Crystal record: Ta2IrAl5 (C2/m)

Ta2IrAl5 was derived from Ti2CoAl5 (C2/m; itself made from Al by substitution) by replacing Co by Ir, then replacing Ti by Ta.

Method
The geometry is from r2SCAN (our DFT code, 500 eV cutoff) under symmetry constraints. Values from the hybrid HSE06 (our DFT code), PBEsol (our DFT code) and the machine-learned potential PET-OMat-S follow a separate relaxation.

Computing times, on virtual CPUs of a shared AMD EPYC server
Method | k-points | One run
r2SCAN (our DFT code) | 8×8×9 | 82 s on 1 CPU
r2SCAN (VASP) | 8×8×9 | not given
PBEsol (our DFT code) | 8×8×9 | 60 s on 1 CPU
v2-sregTM (VASP) | 8×8×9 | not given
r2SCAN+D3(BJ)-ATM (our DFT code) | 8×8×9 | 51 s on 1 CPU
HSE03 (our DFT code) | 7×7×7 | 48 s on 4 CPUs
HSE06 (our DFT code) | 7×7×7 | 50 s on 4 CPUs
PET-OMat-S | n/a | under 1 s on 1 CPU
One run is the wall time to compute the 8-atom cell from scratch, at fixed geometry with those k-points, plus any analysis of its bands, orbitals and charges, which differs between methods.

A machine-learned potential finds that this structure, once disturbed, distorts and gains at least 7 meV per atom. HSE06 tends to make a metal's bands too wide and its moments too large, so a GGA is often nearer to measurement. The density of states is a broadened average over interpolated bands, and can be 20% or more from the value at the Fermi level itself.

Properties
Property | Method and value
Formation energy (eV/atom) | r2SCAN gives −0.305, HSE06 gives −0.332, PBEsol gives −0.265, PET-OMat-S gives −0.269
Volume per atom (Å³) | r2SCAN gives 15.75, HSE06 gives 15.77, PBEsol gives 15.65, PET-OMat-S gives 16.09
Bulk modulus (GPa) | HSE06 gives 163
Density of states at E_F (states/eV per atom) | r2SCAN gives 0.48, HSE06 gives 0.40, PBEsol gives 0.53
Shear modulus (GPa) | HSE06 gives 61
Debye temperature from elasticity (K) | HSE06 gives 346
Highest phonon at Γ (cm⁻¹) | PBEsol gives 383, PET-OMat-S gives 364

It has no band gap in r2SCAN. It has none in HSE03 or HSE06 either.

Stability
At 0 K, PBEsol finds it unstable, with imaginary vibration at the zone centre (down to 29i cm⁻¹).

Structure
The crystal is monoclinic (C2/m). Its primitive cell in POSCAR format:
Ta2IrAl5
1.0
4.9369 -2.8064 0.085
4.9369 2.8064 0.085
-3.2111 0 4.4906
Al Ta Ir
5 2 1
Direct
0 0 0
0.5 0 0
0.5 0.5 0
0 0.5 0
0.5 0.5 0.5
0.5 0 0.5
0 0.5 0.5
0 0 0.5